Relaxed structures: CaAuP

Films of CaAuP with (11-20) faces were cut to different thicknesses. Each has the bulk's composition, and bare surfaces. The in-plane lattice was held at the bulk's, and all atoms relaxed.

The (11-20) surface of CaAuP (P63/mmc), 4.2 Å film, relaxed in r2SCAN (VASP):
12
Lattice="7.949 0 0 0 7.3831 0 0 0 15.1166" pbc="T T F"
P 1.987 1.411 6.482
P 5.962 5.972 6.482
Au 5.962 0.997 6.596
Au 1.987 6.386 6.596
Ca 0 3.692 6.684
Ca 3.975 3.692 6.684
Ca 0 0 8.433
Ca 3.975 0 8.433
Au 1.987 2.694 8.521
Au 5.962 4.689 8.521
P 5.962 2.28 8.635
P 1.987 5.103 8.635

The (11-20) surface of CaAuP (P63/mmc), 4.2 Å film, relaxed in PBEsol (VASP):
12
Lattice="7.8391 0 0 0 7.332 0 0 0 15.1166" pbc="T T F"
P 1.96 1.38 6.483
P 5.879 5.952 6.483
Au 5.879 1.015 6.597
Au 1.96 6.317 6.597
Ca 0 3.666 6.687
Ca 3.92 3.666 6.687
Ca 0 0 8.43
Ca 3.92 0 8.43
Au 1.96 2.651 8.519
Au 5.879 4.681 8.519
P 5.879 2.286 8.634
P 1.96 5.046 8.634

The (11-20) surface of CaAuP (P63/mmc), 6.3 Å film, relaxed in r2SCAN (VASP):
18
Lattice="7.949 0 0 0 7.3831 0 0 0 17.2332" pbc="T T F"
P 1.987 1.54 6.283
P 5.962 5.843 6.283
Ca 0 3.692 6.657
Ca 3.975 3.692 6.657
Au 5.962 0.814 6.755
Au 1.987 6.569 6.755
Ca 0 0 8.617
Ca 3.975 0 8.617
Au 1.987 2.3 8.617
P 5.962 2.507 8.617
P 1.987 4.876 8.617
Au 5.962 5.083 8.617
Au 5.962 0.814 10.478
Au 1.987 6.569 10.478
Ca 0 3.692 10.576
Ca 3.975 3.692 10.576
P 1.987 1.54 10.95
P 5.962 5.843 10.95

The (11-20) surface of CaAuP (P63/mmc), 6.3 Å film, relaxed in PBEsol (VASP):
18
Lattice="7.8391 0 0 0 7.332 0 0 0 17.2332" pbc="T T F"
P 1.96 1.495 6.309
P 5.879 5.837 6.309
Ca 0 3.666 6.66
Ca 3.92 3.666 6.66
Au 5.879 0.855 6.765
Au 1.96 6.477 6.765
Ca 0 0 8.617
Ca 3.92 0 8.617
Au 1.96 2.301 8.617
P 5.879 2.52 8.617
P 1.96 4.812 8.617
Au 5.879 5.031 8.617
Au 5.879 0.855 10.468
Au 1.96 6.477 10.468
Ca 0 3.666 10.573
Ca 3.92 3.666 10.573
P 1.96 1.495 10.924
P 5.879 5.837 10.924

The (11-20) surface of CaAuP (P63/mmc), 8.5 Å film, relaxed in r2SCAN (VASP):
24
Lattice="7.949 0 0 0 7.3831 0 0 0 19.3498" pbc="T T F"
P 1.987 1.615 6.292
P 5.962 5.768 6.292
Ca 0 3.692 6.642
Ca 3.975 3.692 6.642
Au 5.962 0.696 6.774
Au 1.987 6.687 6.774
P 5.962 2.438 8.475
P 1.987 4.945 8.475
Au 1.987 2.26 8.639
Au 5.962 5.123 8.639
Ca 0 0 8.799
Ca 3.975 0 8.799
Ca 0 3.692 10.55
Ca 3.975 3.692 10.55
Au 5.962 1.432 10.711
Au 1.987 5.951 10.711
P 1.987 1.254 10.875
P 5.962 6.129 10.875
Au 1.987 2.995 12.576
Au 5.962 4.388 12.576
Ca 0 0 12.708
Ca 3.975 0 12.708
P 5.962 2.077 13.058
P 1.987 5.306 13.058

The (11-20) surface of CaAuP (P63/mmc), 8.5 Å film, relaxed in PBEsol (VASP):
24
Lattice="7.8391 0 0 0 7.332 0 0 0 19.3498" pbc="T T F"
P 1.96 1.547 6.346
P 5.879 5.785 6.346
Ca 0 3.666 6.661
Ca 3.92 3.666 6.661
Au 5.879 0.77 6.776
Au 1.96 6.562 6.776
P 5.879 2.466 8.506
P 1.96 4.866 8.506
Au 1.96 2.294 8.66
Au 5.879 5.038 8.66
Ca 0 0 8.761
Ca 3.92 0 8.761
Ca 0 3.666 10.588
Ca 3.92 3.666 10.588
Au 5.879 1.372 10.69
Au 1.96 5.96 10.69
P 1.96 1.2 10.844
P 5.879 6.132 10.844
Au 1.96 2.896 12.574
Au 5.879 4.436 12.574
Ca 0 0 12.689
Ca 3.92 0 12.689
P 5.879 2.119 13.004
P 1.96 5.213 13.004
